Relaxed structures: CTe3S

In CTe3S, every S atom was replaced by O or Se. Each began in the structure of CTe3S, and the atoms and the lattice relaxed within its symmetry.

CTe3Se (Cm), held on the lattice of CTe3S, relaxed in rev-vdW-DF2 (VASP):
{"group": "Cm", "cell": {"a": 13.789, "b": 3.398, "c": 10.565, "beta": 103.18}, "sites": [["C", "2a", 0.2844, 0.5, 0.8937], ["C", "2a", 0.3598, 0, 0.5926], ["Se", "2a", 0.119, 0.5, 0.4722], ["Se", "2a", 0.219, 0, 0.1845], ["Te", "2a", 0.0044, 0, 0.2565], ["Te", "2a", 0.1375, 0.5, 0.9326], ["Te", "2a", 0.2199, 0, 0.6579], ["Te", "2a", 0.3199, 0.5, 0.3625], ["Te", "2a", 0.3808, 0, 0.97], ["Te", "2a", 0.4552, 0.5, 0.6775]]}
